Relaxed structures: Cd4ZnSTe4

In Cd4ZnSTe4, every Zn atom was replaced by Mg or Hg. Each began in the structure of Cd4ZnSTe4, and the atoms and the lattice relaxed within its symmetry.

Cd4ZnSTe4 (Cm), relaxed in PBEsol (VASP):
{"group": "Cm", "cell": {"a": 14.671, "b": 4.436, "c": 10.832, "beta": 119.34}, "sites": [["Cd", "2a", 0.015, 0, 0.0343], ["Cd", "2a", 0.2007, 0, 0.7852], ["Cd", "2a", 0.2861, 0.5, 0.2015], ["Cd", "2a", 0.4008, 0, 0.6027], ["S", "2a", 0.1004, 0.5, 0.163], ["Te", "2a", 0.0042, 0, 0.7678], ["Te", "2a", 0.187, 0, 0.5186], ["Te", "2a", 0.3022, 0.5, 0.953], ["Te", "2a", 0.4067, 0, 0.3484], ["Zn", "2a", 0.0969, 0.5, 0.3755]]}

Cd4ZnSTe4 (Cm), relaxed in vdW-DF (SIESTA):
{"group": "Cm", "cell": {"a": 15.289, "b": 4.618, "c": 11.273, "beta": 119.34}, "sites": [["Cd", "2a", 0.0131, 0, 0.0325], ["Cd", "2a", 0.2012, 0, 0.7868], ["Cd", "2a", 0.2856, 0.5, 0.203], ["Cd", "2a", 0.4016, 0, 0.6027], ["S", "2a", 0.0997, 0.5, 0.161], ["Te", "2a", 0.0044, 0, 0.7671], ["Te", "2a", 0.1883, 0, 0.5204], ["Te", "2a", 0.3019, 0.5, 0.954], ["Te", "2a", 0.4062, 0, 0.3478], ["Zn", "2a", 0.0981, 0.5, 0.3747]]}

Cd4MgSTe4 (Cm), relaxed in r2SCAN (VASP):
{"group": "Cm", "cell": {"a": 14.996, "b": 4.537, "c": 11.053, "beta": 119.81}, "sites": [["Cd", "2a", 0.0142, 0, 0.0272], ["Cd", "2a", 0.2039, 0, 0.7933], ["Cd", "2a", 0.2837, 0.5, 0.1989], ["Cd", "2a", 0.4022, 0, 0.6049], ["Mg", "2a", 0.0958, 0.5, 0.373], ["S", "2a", 0.0982, 0.5, 0.1534], ["Te", "2a", 0.0059, 0, 0.7654], ["Te", "2a", 0.1925, 0, 0.5306], ["Te", "2a", 0.3048, 0.5, 0.9565], ["Te", "2a", 0.3989, 0, 0.3468]]}

Cd4MgSTe4 (Cm), relaxed in PBEsol (VASP):
{"group": "Cm", "cell": {"a": 14.874, "b": 4.497, "c": 10.969, "beta": 119.86}, "sites": [["Cd", "2a", 0.0139, 0, 0.0261], ["Cd", "2a", 0.2042, 0, 0.7946], ["Cd", "2a", 0.2836, 0.5, 0.199], ["Cd", "2a", 0.4023, 0, 0.6052], ["Mg", "2a", 0.0957, 0.5, 0.3722], ["S", "2a", 0.0978, 0.5, 0.1508], ["Te", "2a", 0.006, 0, 0.765], ["Te", "2a", 0.1933, 0, 0.5327], ["Te", "2a", 0.3051, 0.5, 0.9574], ["Te", "2a", 0.3981, 0, 0.347]]}

Cd4MgSTe4 (Cm), relaxed in vdW-DF (SIESTA):
{"group": "Cm", "cell": {"a": 15.411, "b": 4.662, "c": 11.371, "beta": 119.78}, "sites": [["Cd", "2a", 0.0135, 0, 0.0268], ["Cd", "2a", 0.2038, 0, 0.7923], ["Cd", "2a", 0.2836, 0.5, 0.2002], ["Cd", "2a", 0.402, 0, 0.6039], ["Mg", "2a", 0.097, 0.5, 0.3743], ["S", "2a", 0.0982, 0.5, 0.1552], ["Te", "2a", 0.0057, 0, 0.7651], ["Te", "2a", 0.1919, 0, 0.5291], ["Te", "2a", 0.304, 0.5, 0.9564], ["Te", "2a", 0.4003, 0, 0.3467]]}

Cd4HgSTe4 (Cm), relaxed in PBEsol (VASP):
{"group": "Cm", "cell": {"a": 14.924, "b": 4.51, "c": 11.018, "beta": 119.77}, "sites": [["Cd", "2a", 0.0141, 0, 0.0248], ["Cd", "2a", 0.2054, 0, 0.7969], ["Cd", "2a", 0.2812, 0.5, 0.1951], ["Cd", "2a", 0.4053, 0, 0.6057], ["Hg", "2a", 0.0936, 0.5, 0.3782], ["S", "2a", 0.0962, 0.5, 0.1455], ["Te", "2a", 0.007, 0, 0.7642], ["Te", "2a", 0.1976, 0, 0.5378], ["Te", "2a", 0.3061, 0.5, 0.9574], ["Te", "2a", 0.3936, 0, 0.3443]]}

Cd4HgSTe4 (Cm), relaxed in vdW-DF (SIESTA):
{"group": "Cm", "cell": {"a": 15.54, "b": 4.686, "c": 11.466, "beta": 119.73}, "sites": [["Cd", "2a", 0.013, 0, 0.0232], ["Cd", "2a", 0.2064, 0, 0.7982], ["Cd", "2a", 0.2802, 0.5, 0.1967], ["Cd", "2a", 0.4053, 0, 0.6056], ["Hg", "2a", 0.0943, 0.5, 0.3773], ["S", "2a", 0.0957, 0.5, 0.1437], ["Te", "2a", 0.0073, 0, 0.7636], ["Te", "2a", 0.1977, 0, 0.5381], ["Te", "2a", 0.3063, 0.5, 0.959], ["Te", "2a", 0.3939, 0, 0.3445]]}
